Monoclinic MgPb2I6 from first principles

The starting structure is a calculated one from the Alexandria database (agm005716363).

How was it computed?
r2SCAN+D3(BJ): meta-GGA DFT (our DFT code), gave the structure
HSE06+D3(BJ): hybrid DFT (our DFT code), relaxed for itself
rVV10: plane-wave DFT (our DFT code), relaxed for itself

Computing times, on virtual CPUs of a shared AMD EPYC server
Method | k-points | One run
r2SCAN+D3(BJ) (our DFT code) | 5×5×2 | 72 s on 1 CPU
r2SCAN+D3(BJ) (VASP) | 5×5×2 | not given
rVV10 (our DFT code) | 5×5×2 | 53 s on 1 CPU
GLLB-SC (GPAW) | 5×5×2 | not given
v2-sregTM (VASP) | 5×5×2 | not given
HSE12s (our DFT code) | 3×3×1 | 48 s on 1 CPU
HSE06+D3(BJ) (our DFT code) | 4×4×2 | 74 s on 2 CPUs
One run is the wall time to compute the 9-atom cell from scratch, at fixed geometry with those k-points, plus any analysis of its bands, orbitals and charges, which differs between methods. Semilocal runs correct the energies, forces and stresses of HSE06+D3(BJ) (our DFT code) for a coarse k-mesh, and a single run's time leaves them out.

Spin-orbit coupling is left out of the properties listed below, though the crystal holds I and Pb. The formation energy's elemental references include the I2 molecule. HSE06+D3(BJ) (our DFT code): In tests on layered crystals, this functional made a layer's own lattice about 1% too small, and put the layers about 3% too close. The HSE06+D3(BJ) k-mesh is coarse, which can put its gap about 0.05 eV off.

Where are the atoms?
The crystal is monoclinic (C2/m). Its primitive cell in POSCAR format:
MgPb2I6
1.0
-4.4042 0 0
2.2021 1.8105 -7.9221
0 -10.5141 0.1201
Mg I Pb
1 6 2
Direct
0 0 0
0.9817 0.9634 0.7161
0.0183 0.0366 0.2838
0.6858 0.3716 0.6447
0.3142 0.6284 0.3553
0.6272 0.2544 0.0168
0.3728 0.7456 0.9832
0.6668 0.3335 0.3289
0.3332 0.6665 0.6711

What does the calculation predict?
Method | Band gap (eV) | Formation energy (eV/atom) | Volume per atom (Å³) | Bulk modulus (GPa)
r2SCAN+D3(BJ) | 2.85 | −1.140 | 40.65 | n/a
HSE06+D3(BJ) | 3.07 | −1.162 | 38.00 | 18
rVV10 | 2.26 | −1.112 | 40.64 | 17

In r2SCAN+D3(BJ) the gap is indirect; the valence edge is mainly I p; the conduction edge is mainly Pb p. GLLB-SC in the program GPAW disagrees on the band gap, giving 3.96 eV. Local-orbital optB88-vdW in the program CP2K has no result, as it failed a test of convergence.

What is known of its stability?
At 0 K, r2SCAN+D3(BJ) finds no imaginary vibration at the zone centre.